Triclinic C4F4S3 from first principles

This crystal was derived from C4Cl4S3 (P-1) by replacing Cl by F.

Method
The DFT code relaxed the cell in r2SCAN+D3(BJ), with the DFT code's soft PAW datasets, plane waves to 500 eV, Gaussian smearing of 0.02 eV. A copy was also relaxed with the hybrid HSE06+D3(BJ).

Computing times, on virtual CPUs of a shared AMD EPYC server
Method | k-points | One run
r2SCAN+D3(BJ) | 3×3×3 | 48 s on 1 CPU
HISS+SOC | 3×3×3 | 4 min on 8 CPUs
HSE06+D3(BJ) | 3×3×3 | 88 s on 2 CPUs
One run is the wall time to compute the 22-atom cell from scratch, at fixed geometry with those k-points, plus any analysis of its bands, orbitals and charges, which differs between methods. Semilocal runs correct the energies, forces and stresses of HISS+SOC and HSE06+D3(BJ) for a coarse k-mesh, and a single run's time leaves them out.

An atom moved by 1.0 Å as the cell relaxed, so its bonds may not be those that it was built with. The cell's proportions changed by 24% as it relaxed. The formation energy's elemental references include diamond-cubic C and the S8 molecule. HSE06+D3(BJ): In tests on layered crystals, this functional made a layer's own lattice about 1% too small, and put the layers about 3% too close. The HSE06+D3(BJ) k-mesh is coarse, which can put its gap about 0.05 eV off.

Properties
Property | r2SCAN+D3(BJ) | HSE06+D3(BJ)
Band gap (eV) | 2.40 | 3.58
Formation energy (eV/atom) | −0.527 | −0.500
Volume per atom (Å³) | 15.78 | 16.48
Bulk modulus (GPa) | n/a | 7

In r2SCAN+D3(BJ) the valence edge is mainly S p; the conduction edge is mainly S p and C p. The machine-learned potential SevenNet-l3i5+D3(BJ) has no result, as it relaxes the parent to another structure.

Stability
At 0 K, r2SCAN+D3(BJ) finds no imaginary vibration at the zone centre.

Structure
data_C4F4S3
_symmetry_space_group_name_H-M 'P-1'
_symmetry_Int_Tables_number 2
_cell_length_a 6.886
_cell_length_b 7.367
_cell_length_c 7.422
_cell_angle_alpha 108.92
_cell_angle_beta 96.51
_cell_angle_gamma 98.28
loop_
_atom_site_label
_atom_site_fract_x
_atom_site_fract_y
_atom_site_fract_z
C1 0.9284 0.2053 0.2799
C2 0.1041 0.1427 0.3068
C3 0.0671 0.9307 0.2633
C4 0.1332 0.1449 0.7905
S1 0.7168 0.024 0.2084
S2 0.3264 0.3022 0.4045
S3 0.2403 0.7918 0.2908
F1 0.0939 0.6157 0.6963
F2 0.4274 0.2958 0.2101
F3 0.3202 0.7392 0.0802
F4 0.2201 0.3281 0.8374